Relaxed structures: Y3Ru

Films of Y3Ru with (010) faces were cut to different thicknesses. Each has the bulk's composition, and bare surfaces. The in-plane lattice was held at the bulk's, and all atoms relaxed.

The (010) surface of Y3Ru (Pnma), 4.5 Å film, relaxed in PBEsol (Quantum ESPRESSO):
8
Lattice="7.227 0 0 0 6.2559 0 0 0 16.3734" pbc="T T F"
Y 0.959 0.615 6.46
Y 4.572 2.513 6.46
Ru 2.766 1.564 8.187
Ru 6.379 1.564 8.187
Y 0.958 3.664 8.187
Y 4.571 5.72 8.187
Y 0.959 0.615 9.913
Y 4.572 2.513 9.913

The (010) surface of Y3Ru (Pnma), 9.1 Å film, relaxed in PBEsol (Quantum ESPRESSO):
16
Lattice="7.227 0 0 0 6.2559 0 0 0 20.9082" pbc="T T F"
Y 1.192 1.077 6.589
Y 4.806 2.051 6.589
Y 0.297 4.038 8.097
Y 3.91 5.346 8.097
Ru 6.365 0.41 8.211
Ru 2.752 2.718 8.211
Y 1.287 1.033 9.915
Y 4.9 2.095 9.915
Y 2.327 4.161 10.993
Y 5.94 5.222 10.993
Ru 4.475 3.538 12.697
Ru 0.862 5.846 12.697
Y 3.317 0.91 12.811
Y 6.93 2.218 12.811
Y 2.421 4.205 14.319
Y 6.035 5.179 14.319

The (010) surface of Y3Ru (Pnma), 13.6 Å film, relaxed in PBEsol (Quantum ESPRESSO):
24
Lattice="7.227 0 0 0 6.2559 0 0 0 25.443" pbc="T T F"
Y 1.207 1.087 6.583
Y 4.82 2.041 6.583
Y 0.317 4.045 8.095
Y 3.93 5.339 8.095
Ru 6.386 0.389 8.224
Ru 2.773 2.739 8.224
Y 1.297 1.042 9.889
Y 4.911 2.086 9.889
Y 2.358 4.169 11.013
Y 5.972 5.215 11.013
Y 3.329 0.815 12.722
Y 6.943 2.313 12.722
Ru 4.476 3.385 12.722
Ru 0.862 5.999 12.722
Y 2.358 4.169 14.431
Y 5.972 5.215 14.431
Y 1.297 1.042 15.554
Y 4.911 2.086 15.554
Ru 6.386 0.389 17.219
Ru 2.773 2.739 17.219
Y 0.317 4.045 17.349
Y 3.93 5.339 17.349
Y 1.207 1.087 18.86
Y 4.82 2.041 18.86
